Relaxed structures from a DFT study of Ir on Si's site in Si3N4 (P63/m)

They can include metastable forms and reference structures, such as a clean host or a free molecule. Learned potentials proposed many of the starting structures, and made any amorphous part.

A periodic cell (IrN48Si35, charge -2, net moment 1 μB), relaxed in HSE06:
84
Lattice="3.8028 -6.5866 5.8122 -7.6055 0 5.8122 -3.8028 -6.5866 -5.8122" pbc="T T T"
N -2.774 -8.762 -2.183
N -2.373 -4.516 -2.165
Si -4.033 -4.013 -2.196
N -6.39 -6.478 -2.101
N -1.117 -11.108 -0.94
N -1.559 -6.729 -0.762
Si -3.529 -9.329 -0.728
N -5.112 -8.562 -0.699
N -9.06 -6.766 -0.717
Si -6.256 -5.457 -0.717
Si -1.592 -5.012 -0.733
N -4.818 -4.473 -0.682
N -1.382 -1.974 -0.741
N 0.128 -8.364 0.468
N -2.602 -8.907 0.743
N -7.59 -8.755 0.7
Si -5.988 -8.105 0.736
Si -8.988 -7.709 0.731
Si -1.336 -7.639 0.694
N -2.403 -4.567 0.743
Si -4.021 -3.936 0.731
N -3.815 -2.223 0.724
Si -2.226 -1.546 0.718
N -6.205 -6.39 0.756
Ir -0.521 -10.198 0.895
Si -2.477 -12.136 2.213
Si -5.409 -11.649 2.193
N -3.811 -11.01 2.172
Si -3.55 -9.315 2.184
N -5.122 -8.543 2.177
N -9.025 -6.759 2.179
N -1.487 -6.769 2.189
Si -6.237 -5.433 2.195
Si 1.428 -5.401 2.197
Si -9.236 -5.009 2.161
Si -1.578 -5.044 2.189
N -7.597 -4.385 2.2
N -4.812 -4.44 2.187
N 0.017 -4.383 2.187
Si -7.384 -2.677 2.186
Si 0.218 -2.665 2.182
N -1.377 -1.974 2.19
N -1 -11.472 2.432
N -6.222 -11.155 3.626
Si -7.833 -10.481 3.64
N -7.599 -8.753 3.583
N -2.746 -8.821 3.626
N -0.029 -8.836 3.607
Si -5.999 -8.103 3.647
Si 1.563 -8.148 3.592
Si -1.377 -7.764 3.614
Si -8.987 -7.713 3.624
N 1.308 -6.44 3.581
N -2.42 -4.597 3.639
Si -4.01 -3.911 3.619
N -6.568 -2.17 3.638
N -3.805 -2.214 3.623
Si -5.167 -1.133 3.649
N -6.189 -6.371 3.651
Si -2.212 -1.554 3.666
Si -5.463 -11.599 5.133
N -3.815 -10.983 5.1
Si -3.559 -9.286 5.085
N -5.081 -8.497 5.058
N -1.448 -6.812 5.075
Si 1.367 -5.483 5.061
Si -6.19 -5.392 5.088
Si -1.605 -5.083 5.091
N -7.587 -4.378 5.106
N -4.807 -4.365 5.062
N -0.025 -4.429 5.093
Si -7.392 -2.657 5.083
N -2.762 -8.785 6.545
Si -5.904 -7.99 6.499
Si -1.376 -7.75 6.536
N 1.306 -6.441 6.522
N -6.012 -6.266 6.54
N -2.437 -4.619 6.538
Si -4.009 -3.887 6.525
N -6.588 -2.158 6.54
N -6.241 -11.107 6.566
N -5.136 -8.519 7.974
N -1.433 -6.795 7.988
N -4.805 -4.357 7.963

A periodic cell (IrN48Si35, charge -3, net moment 2 μB), relaxed in HSE06:
84
Lattice="3.8028 -6.5866 5.8122 -7.6055 0 5.8122 -3.8028 -6.5866 -5.8122" pbc="T T T"
N -2.781 -8.711 -2.171
N -6.236 -6.37 -2.157
N -2.417 -4.594 -2.01
N -1.071 -10.973 -0.825
N -8.914 -6.703 -0.791
Si -3.572 -9.242 -0.71
N -5.177 -8.527 -0.705
N -1.358 -6.816 -0.665
Si -6.254 -5.393 -0.719
N -4.834 -4.388 -0.673
N -1.345 -1.937 -0.713
Si -1.569 -5.099 -0.64
N -7.679 -8.668 0.719
N -2.773 -8.738 0.735
Si -6.069 -8.065 0.737
Si -1.266 -7.854 0.75
Si -9.2 -7.518 0.743
N -10.814 -6.287 0.747
N -6.199 -6.33 0.743
Si -4.006 -3.906 0.749
N -3.77 -2.188 0.74
Si -2.184 -1.473 0.737
N 0.11 -8.817 0.758
N -2.425 -4.63 0.79
Si -5.398 -11.625 2.116
Si -2.393 -11.969 2.196
N -3.813 -10.957 2.158
Si -3.578 -9.247 2.175
N -5.17 -8.515 2.173
N -1.371 -6.815 2.185
Si -6.262 -5.397 2.196
Si 1.411 -5.406 2.193
Si -1.575 -5.099 2.208
N -4.836 -4.384 2.195
N 0 -4.388 2.212
N -7.619 -4.329 2.223
Si 0.226 -2.672 2.196
Si -7.366 -2.63 2.202
N -1.357 -1.944 2.194
N -1.065 -10.981 2.311
N -8.902 -6.705 2.275
Si -9.272 -4.961 2.272
N -6.228 -11.157 3.505
N -7.578 -8.758 3.634
N -2.778 -8.724 3.634
Si -6 -8.083 3.64
Si 1.6 -8.087 3.641
Si -1.348 -7.743 3.636
N 1.374 -6.377 3.629
N -6.171 -6.349 3.647
N -2.441 -4.631 3.632
Si -4.013 -3.892 3.632
N -3.78 -2.186 3.614
Si -2.199 -1.488 3.65
Si -5.139 -1.108 3.637
Si -7.822 -10.48 3.652
Si -0.212 -10.506 3.652
N 0.024 -8.778 3.686
Si -8.943 -7.712 3.66
N -6.549 -2.145 3.659
Si -5.471 -11.542 5.024
N -3.819 -10.92 5.074
Si -3.574 -9.222 5.088
N -5.127 -8.481 5.087
N -1.406 -6.777 5.087
Si -6.2 -5.41 5.105
Si 1.409 -5.382 5.081
Si -1.6 -5.045 5.084
N -7.594 -4.389 5.121
N -4.821 -4.364 5.077
N -0.02 -4.369 5.084
Si -7.375 -2.672 5.105
N -2.755 -8.741 6.548
Si -1.346 -7.73 6.534
N 1.375 -6.351 6.545
N -2.46 -4.566 6.498
Si -4.05 -3.794 6.536
Ir -7.099 -11.035 6.558
Si -6.004 -8.093 6.552
N -6.142 -6.344 6.55
N -6.544 -2.268 6.557
N -5.12 -8.484 8.015
N -1.401 -6.774 7.966
N -4.825 -4.357 7.971

A periodic cell (IrN48Si35, charge -4, net moment 1 μB), relaxed in HSE06:
84
Lattice="3.8028 -6.5866 5.8122 -7.6055 0 5.8122 -3.8028 -6.5866 -5.8122" pbc="T T T"
N -3.34 -6.393 -5.043
N -2.776 -8.717 -2.176
N -6.233 -6.374 -2.158
N -2.408 -4.578 -2.007
N -1.065 -10.982 -0.83
N -8.932 -6.686 -0.804
Si -3.57 -9.24 -0.714
N -5.168 -8.523 -0.708
N -1.364 -6.818 -0.669
Si -6.249 -5.395 -0.718
N -4.827 -4.386 -0.673
N -1.349 -1.952 -0.717
Si -1.568 -5.101 -0.645
N -7.655 -8.682 0.719
N -2.773 -8.739 0.733
Si -6.084 -8.074 0.736
Si -1.27 -7.851 0.745
Si -9.441 -7.355 0.745
N -6.183 -6.33 0.741
Si -3.997 -3.903 0.748
N -3.758 -2.186 0.737
Si -2.162 -1.458 0.738
N 0.104 -8.805 0.759
N -2.418 -4.634 0.79
Si -5.392 -11.628 2.119
Si -2.385 -11.972 2.192
N -3.807 -10.957 2.158
Si -3.576 -9.247 2.174
N -5.158 -8.508 2.174
N -1.375 -6.815 2.184
Si -6.256 -5.399 2.192
Si 1.42 -5.412 2.191
Si -1.572 -5.1 2.209
N -4.827 -4.383 2.196
N 0.004 -4.398 2.212
N -7.602 -4.325 2.228
Si 0.224 -2.678 2.194
Si -7.359 -2.629 2.202
N -1.365 -1.964 2.2
N -1.061 -10.986 2.313
N -8.911 -6.689 2.292
Si -9.273 -4.944 2.26
N -6.217 -11.139 3.5
Si -0.204 -10.507 3.645
N -7.572 -8.757 3.642
N -2.771 -8.724 3.632
Si -5.994 -8.084 3.636
Si 1.604 -8.089 3.642
Si -8.937 -7.711 3.649
Si -1.343 -7.745 3.634
N 1.374 -6.379 3.63
N -6.165 -6.349 3.645
N -2.436 -4.632 3.633
Si -4.01 -3.891 3.638
N -3.78 -2.186 3.612
Si -7.814 -10.481 3.652
N 0.027 -8.777 3.68
N -6.546 -2.152 3.663
Si -2.199 -1.492 3.652
Si -5.139 -1.107 3.651
Si -5.476 -11.523 5.037
N -3.804 -10.916 5.069
Si -3.567 -9.223 5.089
N -5.112 -8.466 5.082
N -1.402 -6.781 5.083
Si -6.19 -5.416 5.106
Si 1.416 -5.386 5.086
Si -1.593 -5.049 5.085
N -7.589 -4.4 5.122
N -4.813 -4.373 5.079
N -0.015 -4.367 5.078
Si -7.376 -2.682 5.107
N -2.743 -8.739 6.547
Si -1.331 -7.727 6.538
N -6.138 -6.353 6.549
N 1.323 -6.351 6.545
N -2.45 -4.587 6.498
Si -4.037 -3.775 6.538
Ir -7.063 -11.031 6.56
Si -5.998 -8.115 6.551
N -6.546 -2.291 6.557
N -5.107 -8.47 8.02
N -1.401 -6.779 7.973
N -4.818 -4.366 7.969

A periodic cell (IrN48Si35, charge -5), relaxed in HSE06:
84
Lattice="3.8028 -6.5866 5.8122 -7.6055 0 5.8122 -3.8028 -6.5866 -5.8122" pbc="T T T"
N -3.704 -6.395 -5.065
N -2.75 -8.731 -2.195
N -6.236 -6.373 -2.152
Si -5.991 -8.081 -2.147
N -2.416 -4.576 -2.006
N -1.092 -10.922 -0.835
Si -3.532 -9.249 -0.728
N -5.097 -8.489 -0.723
N -1.364 -6.819 -0.699
N -9.004 -6.684 -0.741
Si -6.252 -5.394 -0.711
Si -1.565 -5.104 -0.654
N -4.823 -4.382 -0.672
N -1.36 -1.979 -0.727
N -7.474 -8.821 0.714
N -2.739 -8.753 0.73
Si -6.02 -8.09 0.736
Si -1.252 -7.844 0.724
Si -9.869 -7.157 0.745
N -6.166 -6.334 0.743
Si -3.986 -3.893 0.749
N -3.718 -2.184 0.743
Si -2.107 -1.415 0.742
N 0.127 -8.782 0.751
N -2.417 -4.649 0.788
Si -5.377 -11.663 2.136
Si -2.386 -11.975 2.191
N -3.806 -10.958 2.167
Si -3.543 -9.257 2.178
N -5.089 -8.467 2.191
N -1.37 -6.818 2.177
N -8.992 -6.681 2.223
Si -6.261 -5.394 2.185
Si -1.562 -5.101 2.208
Si -9.31 -4.933 2.24
N -4.821 -4.38 2.2
N 0.017 -4.401 2.21
N -7.619 -4.326 2.218
Si 0.227 -2.677 2.19
Si -7.342 -2.632 2.208
N -1.374 -1.99 2.215
N -1.1 -10.94 2.313
N -6.216 -11.127 3.495
Si -0.207 -10.504 3.634
N -7.561 -8.734 3.624
N -2.745 -8.737 3.641
Si -5.975 -8.076 3.628
Si 1.615 -8.092 3.639
Si -1.326 -7.755 3.628
Si -8.939 -7.696 3.588
N 1.388 -6.382 3.635
N -6.179 -6.343 3.639
N -2.425 -4.644 3.639
Si -4 -3.891 3.649
N -3.774 -2.185 3.641
Si -7.811 -10.461 3.651
N 0.042 -8.78 3.664
N -6.535 -2.171 3.676
Si -5.139 -1.109 3.714
Si -5.508 -11.514 5.05
N -3.818 -10.916 5.083
Si -3.549 -9.224 5.094
N -5.091 -8.452 5.081
N -1.375 -6.807 5.079
Si -6.183 -5.414 5.105
Si 1.431 -5.381 5.091
Si -1.569 -5.083 5.086
N -7.585 -4.402 5.124
N -4.793 -4.4 5.082
N -0.006 -4.37 5.069
Si -7.379 -2.683 5.112
Si -5.98 -8.1 6.549
N 1.226 -6.341 6.544
N -2.432 -4.72 6.504
Si -3.968 -3.835 6.541
Ir -7.11 -10.981 6.559
N -2.722 -8.74 6.555
Si -1.293 -7.733 6.557
N -6.126 -6.345 6.551
N -6.557 -2.272 6.555
N -5.086 -8.462 8.015
N -1.384 -6.807 8.015
Si -6.166 -5.409 8.008
N -4.794 -4.384 7.971

A periodic cell (IrN48Si35, charge +3), relaxed in HSE06:
84
Lattice="3.8028 -6.5866 5.8122 -7.6055 0 5.8122 -3.8028 -6.5866 -5.8122" pbc="T T T"
N -2.764 -8.804 -2.171
N -6.192 -6.398 -2.163
N -2.436 -4.608 -2.168
Si -3.988 -3.887 -2.073
N -1.066 -11.045 -0.829
Si -3.601 -9.287 -0.738
N -5.154 -8.549 -0.71
N -9.01 -6.806 -0.733
N -1.459 -6.772 -0.727
Si -6.219 -5.447 -0.706
Si -1.593 -5.036 -0.703
N -4.833 -4.405 -0.691
N -1.375 -1.976 -0.738
Ir -0.288 -10.442 0.731
N -2.704 -8.882 0.733
N 0.002 -8.652 0.718
Si -6.009 -8.107 0.732
Si -8.983 -7.747 0.728
Si -1.493 -7.642 0.732
N -6.199 -6.388 0.733
N -2.43 -4.599 0.739
N -3.797 -2.198 0.703
Si -2.198 -1.551 0.726
N -7.599 -8.78 0.752
Si -4.019 -3.907 0.759
Si -2.55 -12.102 2.198
N -3.841 -10.993 2.184
Si -3.605 -9.286 2.198
N -5.162 -8.547 2.182
N -9.024 -6.804 2.193
N -1.453 -6.772 2.189
Si -6.214 -5.441 2.178
Si 1.371 -5.411 2.173
Si -9.159 -5.095 2.243
Si -1.601 -5.031 2.193
N -7.605 -4.398 2.173
N -4.834 -4.403 2.189
N -0.004 -4.389 2.185
Si -7.367 -2.684 2.18
Si 0.22 -2.676 2.172
N -1.364 -1.974 2.183
N -1.072 -11.049 2.285
Si -7.787 -10.47 3.529
N -6.246 -11.216 3.619
N -2.764 -8.805 3.629
N -0.001 -8.778 3.565
Si -5.988 -8.082 3.635
Si 1.615 -8.115 3.621
Si -9.007 -7.743 3.644
Si -1.4 -7.737 3.629
N -6.208 -6.376 3.635
N 1.407 -6.391 3.615
N -2.439 -4.604 3.637
Si -4.024 -3.906 3.632
N -6.58 -2.18 3.628
N -3.791 -2.197 3.637
Si -2.196 -1.549 3.64
Si -5.175 -1.172 3.623
N -7.597 -8.773 3.691
Si -5.361 -11.692 5.024
N -3.804 -10.992 5.086
Si -3.57 -9.278 5.09
N -5.155 -8.558 5.081
N -1.396 -6.799 5.077
Si 1.253 -5.51 5.073
Si -6.229 -5.409 5.069
Si -1.633 -5.078 5.08
N -7.612 -4.383 5.079
N -4.837 -4.395 5.073
N -0.032 -4.405 5.093
Si -7.384 -2.668 5.083
N -6.213 -11.248 6.538
N -2.776 -8.771 6.535
Si -5.877 -8.024 6.533
Si -1.376 -7.751 6.532
N -6.19 -6.354 6.532
N 1.414 -6.394 6.539
N -2.455 -4.629 6.529
Si -4.026 -3.904 6.507
N -6.579 -2.176 6.537
N -5.16 -8.564 7.983
N -1.386 -6.801 7.984
Si -1.628 -5.093 7.963
N -4.833 -4.397 7.961

A periodic cell (IrN48Si35, charge -1), relaxed in HSE06:
84
Lattice="3.8028 -6.5866 5.8122 -7.6055 0 5.8122 -3.8028 -6.5866 -5.8122" pbc="T T T"
N -2.76 -8.781 -2.182
N -2.395 -4.543 -2.178
Si -4.046 -4.016 -2.204
N -6.323 -6.457 -2.121
N -1.039 -11.274 -0.847
N -1.506 -6.737 -0.76
Si -3.539 -9.324 -0.736
N -5.112 -8.56 -0.699
N -9.042 -6.768 -0.717
Si -6.255 -5.461 -0.717
Si -1.588 -5.011 -0.743
N -4.817 -4.485 -0.707
N -1.386 -1.98 -0.743
Ir -0.495 -10.144 0.746
N -2.575 -8.918 0.725
N -7.591 -8.765 0.727
N 0.136 -8.365 0.671
Si -5.99 -8.111 0.736
Si -8.984 -7.715 0.729
Si -1.363 -7.604 0.712
N -6.208 -6.395 0.749
N -2.41 -4.58 0.731
Si -4.027 -3.946 0.722
N -3.82 -2.236 0.717
Si -2.229 -1.565 0.722
Si -9.241 -5.011 2.146
Si -2.475 -12.131 2.199
Si -5.407 -11.657 2.185
N -3.81 -11.015 2.163
Si -3.545 -9.325 2.185
N -5.114 -8.548 2.171
N -9.028 -6.764 2.177
N -1.507 -6.757 2.199
Si -6.239 -5.437 2.19
Si 1.41 -5.404 2.195
Si -1.591 -5.03 2.191
N -7.604 -4.391 2.194
N -4.817 -4.437 2.184
N 0.009 -4.385 2.181
Si -7.369 -2.684 2.187
Si 0.222 -2.67 2.177
N -1.371 -1.979 2.188
N -1.019 -11.352 2.306
N -6.207 -11.161 3.625
N -0.036 -8.852 3.585
N -7.599 -8.781 3.649
N -2.749 -8.818 3.625
Si 1.559 -8.159 3.597
Si -5.992 -8.112 3.636
Si -1.378 -7.762 3.62
Si -8.98 -7.723 3.621
N 1.281 -6.45 3.575
N -6.197 -6.381 3.645
N -2.422 -4.585 3.643
Si -4.013 -3.901 3.622
N -6.561 -2.179 3.64
N -3.798 -2.2 3.629
Si -5.169 -1.136 3.648
Si -7.823 -10.531 3.676
Si -2.2 -1.552 3.659
Si -5.444 -11.606 5.121
N -3.808 -10.987 5.089
Si -3.561 -9.289 5.084
N -5.096 -8.5 5.064
N -1.438 -6.812 5.076
Si 1.334 -5.534 5.067
Si -6.189 -5.386 5.076
Si -1.607 -5.08 5.09
N -7.589 -4.376 5.094
N -4.807 -4.361 5.069
N -0.014 -4.429 5.089
Si -7.39 -2.656 5.083
N -6.227 -11.066 6.54
N -2.762 -8.787 6.54
Si -5.848 -7.967 6.521
Si -1.373 -7.752 6.538
N 1.284 -6.463 6.534
N -6.015 -6.258 6.532
N -2.439 -4.624 6.539
Si -4.014 -3.897 6.545
N -6.582 -2.164 6.539
N -5.119 -8.513 7.988
N -1.431 -6.8 7.99
N -4.808 -4.376 8.002

A periodic cell (IrN48Si35, charge -3), relaxed in HSE06:
84
Lattice="3.8028 -6.5866 5.8122 -7.6055 0 5.8122 -3.8028 -6.5866 -5.8122" pbc="T T T"
N -3.149 -6.317 -4.746
N -2.78 -8.708 -2.174
N -6.249 -6.376 -2.156
N -2.412 -4.584 -2.02
N -1.036 -10.986 -0.822
N -8.955 -6.704 -0.807
Si -3.579 -9.232 -0.713
N -5.183 -8.528 -0.707
N -1.357 -6.817 -0.657
Si -6.255 -5.394 -0.723
N -4.834 -4.388 -0.676
N -1.345 -1.931 -0.717
Si -1.57 -5.099 -0.644
N 0.103 -8.837 0.75
N -7.688 -8.655 0.719
N -2.775 -8.736 0.732
Si -6.079 -8.065 0.735
N -6.198 -6.329 0.739
Si -4.005 -3.905 0.745
N -3.774 -2.186 0.732
Si -2.187 -1.475 0.737
Si -1.265 -7.859 0.755
Si -9.248 -7.454 0.755
N -2.424 -4.628 0.784
Si -5.395 -11.624 2.104
Si -2.391 -11.976 2.198
N -3.811 -10.96 2.151
Si -3.58 -9.249 2.17
N -5.171 -8.515 2.168
N -1.367 -6.812 2.184
Si -6.252 -5.399 2.192
Si 1.408 -5.404 2.185
Si -1.573 -5.094 2.203
N -4.831 -4.385 2.192
N 0.002 -4.381 2.203
N -7.606 -4.323 2.215
Si 0.218 -2.657 2.19
Si -7.367 -2.623 2.192
N -1.378 -1.965 2.196
N -1.066 -10.993 2.314
N -8.847 -6.696 2.31
Si -9.239 -4.963 2.285
N -6.221 -11.146 3.49
Si -7.812 -10.478 3.633
Si -0.218 -10.505 3.648
N -7.573 -8.761 3.638
N -2.78 -8.725 3.629
Si -5.996 -8.082 3.635
Si 1.599 -8.083 3.638
Si -1.351 -7.741 3.634
N 1.386 -6.367 3.628
N -6.163 -6.348 3.644
N -2.438 -4.628 3.627
Si -4.013 -3.892 3.631
N -3.789 -2.187 3.612
N -6.556 -2.146 3.65
Si -2.209 -1.493 3.648
Si -5.147 -1.11 3.631
N 0.022 -8.775 3.681
Si -8.936 -7.718 3.676
Si -5.477 -11.55 5.009
N -3.824 -10.924 5.071
Si -3.578 -9.227 5.083
N -5.128 -8.483 5.082
N -1.406 -6.773 5.082
Si -6.197 -5.413 5.103
Si 1.414 -5.38 5.085
Si -1.595 -5.04 5.077
N -7.593 -4.391 5.116
N -4.822 -4.362 5.075
N -0.011 -4.363 5.077
Si -7.377 -2.673 5.098
Ir -7.114 -11.123 6.529
N -2.758 -8.738 6.539
Si -6.012 -8.106 6.545
Si -1.349 -7.727 6.528
N -6.147 -6.351 6.547
N 1.373 -6.353 6.541
N -2.456 -4.558 6.489
Si -4.05 -3.778 6.529
N -6.561 -2.242 6.546
N -5.128 -8.491 8.01
N -1.407 -6.774 7.959
N -4.828 -4.352 7.963

A periodic cell (IrN48Si35, charge -2, net moment 3 μB), relaxed in HSE06:
84
Lattice="3.8028 -6.5866 5.8122 -7.6055 0 5.8122 -3.8028 -6.5866 -5.8122" pbc="T T T"
N -2.795 -8.746 -2.173
N -2.359 -4.548 -2.172
N -6.328 -6.446 -2.136
Si -3.997 -3.976 -2.143
N -1.094 -11.192 -1.006
Si -3.594 -9.271 -0.724
N -5.186 -8.568 -0.723
N -9.004 -6.801 -0.742
N -1.479 -6.742 -0.746
Si -6.211 -5.447 -0.729
Si -1.57 -5.025 -0.731
N -4.777 -4.475 -0.662
N -1.38 -1.958 -0.741
Ir -0.433 -10.376 0.738
N -7.605 -8.77 0.71
N -2.823 -8.701 0.724
N 0.038 -8.448 0.734
Si -6.014 -8.106 0.733
Si -8.983 -7.713 0.729
Si -1.416 -7.653 0.729
N -6.197 -6.388 0.743
N -2.384 -4.568 0.741
Si -3.994 -3.93 0.748
N -3.807 -2.213 0.729
Si -2.221 -1.522 0.718
N -3.817 -10.976 2.147
Si -2.466 -12.064 2.206
Si -5.396 -11.648 2.173
Si -3.595 -9.267 2.176
N -5.186 -8.559 2.189
N -8.989 -6.797 2.201
N -1.501 -6.749 2.209
Si -6.211 -5.441 2.191
Si 1.413 -5.41 2.185
Si -9.174 -5.054 2.163
Si -1.574 -5.035 2.196
N -7.558 -4.388 2.22
N -4.791 -4.446 2.189
N 0.02 -4.372 2.188
Si -7.384 -2.679 2.182
Si 0.215 -2.656 2.183
N -1.378 -1.964 2.179
N -1.056 -11.256 2.458
N -6.188 -11.182 3.619
Si -7.798 -10.526 3.607
N -7.61 -8.788 3.644
N -2.787 -8.763 3.624
N -0.031 -8.824 3.643
Si 1.555 -8.14 3.6
Si -8.984 -7.737 3.647
Si -1.383 -7.748 3.622
N -6.187 -6.384 3.648
N 1.273 -6.44 3.574
N -2.413 -4.582 3.643
Si -4.003 -3.912 3.621
N -6.577 -2.164 3.633
N -3.811 -2.214 3.602
Si -2.229 -1.54 3.64
Si -5.17 -1.148 3.627
Si -6.02 -8.118 3.654
Si 1.333 -5.475 5.046
Si -5.372 -11.647 5.1
N -3.759 -10.976 5.051
Si -3.58 -9.271 5.08
N -5.144 -8.533 5.087
N -1.431 -6.798 5.082
Si -6.196 -5.403 5.083
Si -1.599 -5.068 5.09
N -7.577 -4.368 5.105
N -4.807 -4.38 5.057
N -0.026 -4.393 5.092
Si -7.393 -2.648 5.083
N -6.086 -11.235 6.537
N -2.771 -8.773 6.538
Si -5.968 -8.029 6.537
Si -1.375 -7.748 6.533
N 1.331 -6.409 6.53
N -6.068 -6.298 6.529
N -2.437 -4.62 6.53
Si -4.009 -3.898 6.514
N -6.592 -2.145 6.54
N -4.8 -4.385 7.944
N -5.147 -8.535 7.987
N -1.42 -6.794 7.979

A periodic cell (IrN48Si35, charge +3), relaxed in DD-RSH-CAM:
84
Lattice="3.8028 -6.5866 5.8122 -7.6055 0 5.8122 -3.8028 -6.5866 -5.8122" pbc="T T T"
N -2.777 -8.799 -2.168
N -6.189 -6.388 -2.171
N -2.427 -4.614 -2.168
Si -3.976 -3.887 -2.076
N -1.048 -11.044 -0.808
Si -3.618 -9.277 -0.735
N -5.174 -8.551 -0.717
N -9.006 -6.815 -0.736
N -1.451 -6.78 -0.728
Si -6.211 -5.441 -0.711
Si -1.588 -5.045 -0.7
N -4.824 -4.402 -0.695
N -1.382 -1.973 -0.736
Ir -0.227 -10.465 0.727
N -7.601 -8.781 0.747
N -2.754 -8.836 0.732
N -0.014 -8.671 0.725
Si -6.016 -8.101 0.728
Si -8.988 -7.756 0.726
Si -1.516 -7.644 0.734
N -6.193 -6.38 0.732
N -2.425 -4.605 0.74
N -3.799 -2.202 0.705
Si -2.206 -1.548 0.727
Si -4.011 -3.911 0.759
Si -2.548 -12.093 2.192
N -3.838 -10.986 2.179
Si -3.621 -9.274 2.192
N -5.183 -8.55 2.186
N -9.017 -6.814 2.194
N -1.447 -6.778 2.192
Si -6.208 -5.435 2.179
Si 1.377 -5.403 2.176
Si -1.596 -5.039 2.194
N -7.603 -4.398 2.178
N -4.827 -4.403 2.188
N -0.002 -4.388 2.187
Si -7.377 -2.684 2.182
Si 0.21 -2.674 2.175
N -1.372 -1.972 2.181
N -1.051 -11.043 2.263
Si -9.146 -5.11 2.251
Si -7.777 -10.473 3.532
N -6.237 -11.222 3.62
N -2.775 -8.8 3.626
N 0 -8.779 3.565
Si -6 -8.078 3.637
Si 1.611 -8.104 3.624
Si -9.011 -7.752 3.645
Si -1.404 -7.742 3.632
N -6.204 -6.372 3.636
N 1.411 -6.38 3.619
N -2.434 -4.612 3.637
Si -4.015 -3.908 3.63
N -6.588 -2.182 3.628
N -3.795 -2.199 3.629
Si -2.207 -1.54 3.636
Si -5.181 -1.18 3.622
N -7.602 -8.78 3.702
Si -5.345 -11.704 5.016
N -3.798 -10.988 5.079
Si -3.578 -9.273 5.088
N -5.166 -8.553 5.085
N -1.394 -6.803 5.08
Si 1.255 -5.503 5.078
Si -6.225 -5.401 5.069
Si -1.628 -5.081 5.08
N -7.613 -4.384 5.083
N -4.83 -4.392 5.072
N -0.03 -4.401 5.095
Si -7.393 -2.668 5.083
N -6.187 -11.271 6.538
N -2.783 -8.774 6.537
Si -5.882 -8.013 6.535
Si -1.379 -7.759 6.533
N 1.405 -6.392 6.539
N -6.184 -6.346 6.533
N -2.451 -4.634 6.528
Si -4.02 -3.903 6.506
N -6.591 -2.174 6.538
N -5.169 -8.557 7.983
N -1.388 -6.806 7.983
Si -1.623 -5.097 7.96
N -4.825 -4.392 7.964

A periodic cell (IrN48Si35, charge +2, net moment 1 μB), relaxed in DD-RSH-CAM:
84
Lattice="3.8028 -6.5866 5.8122 -7.6055 0 5.8122 -3.8028 -6.5866 -5.8122" pbc="T T T"
N -2.758 -8.791 -2.169
N -2.415 -4.597 -2.156
N -6.2 -6.394 -2.148
Si -3.976 -3.898 -2.066
N -1.043 -11.064 -0.853
Si -3.583 -9.287 -0.735
N -5.137 -8.54 -0.701
N -9.015 -6.792 -0.72
N -1.451 -6.77 -0.728
Si -6.224 -5.436 -0.697
Si -1.577 -5.034 -0.702
N -4.821 -4.413 -0.676
N -1.371 -1.966 -0.724
Ir -0.362 -10.396 0.736
N -2.65 -8.906 0.737
N -7.588 -8.772 0.741
N 0.014 -8.621 0.729
Si -6 -8.097 0.737
Si -8.979 -7.741 0.732
Si -1.456 -7.632 0.737
N -6.195 -6.378 0.746
N -2.417 -4.597 0.746
N -3.793 -2.195 0.728
Si -2.199 -1.538 0.738
Si -4.008 -3.907 0.767
Si -2.516 -12.086 2.212
Si -5.409 -11.675 2.165
N -3.82 -10.989 2.183
Si -3.586 -9.288 2.204
N -5.141 -8.538 2.182
N -9.023 -6.789 2.19
N -1.453 -6.772 2.202
Si -6.219 -5.426 2.19
Si 1.386 -5.408 2.178
Si -9.183 -5.069 2.217
Si -1.588 -5.033 2.2
N -7.607 -4.389 2.185
N -4.822 -4.403 2.2
N 0.007 -4.384 2.193
Si -7.373 -2.679 2.192
Si 0.223 -2.67 2.181
N -1.36 -1.964 2.194
N -1.044 -11.072 2.321
Si -7.77 -10.473 3.537
N -6.224 -11.204 3.621
N -2.762 -8.799 3.64
N 0.002 -8.782 3.603
Si -5.987 -8.081 3.634
Si 1.606 -8.112 3.634
Si -8.99 -7.736 3.635
Si -1.389 -7.743 3.645
N -6.197 -6.37 3.642
N 1.397 -6.39 3.617
N -2.423 -4.599 3.646
Si -4.009 -3.9 3.64
N -6.575 -2.175 3.639
N -3.786 -2.191 3.647
Si -5.172 -1.16 3.64
N -7.589 -8.769 3.666
Si -2.193 -1.534 3.652
Si -5.383 -11.666 5.062
N -3.805 -10.982 5.095
Si -3.573 -9.273 5.099
N -5.152 -8.542 5.085
N -1.399 -6.799 5.091
Si 1.288 -5.493 5.073
Si -6.213 -5.404 5.078
Si -1.614 -5.076 5.09
N -7.596 -4.379 5.096
N -4.817 -4.394 5.08
N -0.017 -4.402 5.097
Si -7.383 -2.662 5.092
N -6.225 -11.202 6.544
N -2.776 -8.768 6.547
Si -5.888 -8.028 6.54
Si -1.375 -7.751 6.546
N 1.417 -6.384 6.546
N -6.173 -6.348 6.537
N -2.434 -4.623 6.538
Si -4.007 -3.896 6.515
N -6.577 -2.172 6.545
N -5.159 -8.547 7.996
N -1.389 -6.8 7.995
N -4.817 -4.397 7.962
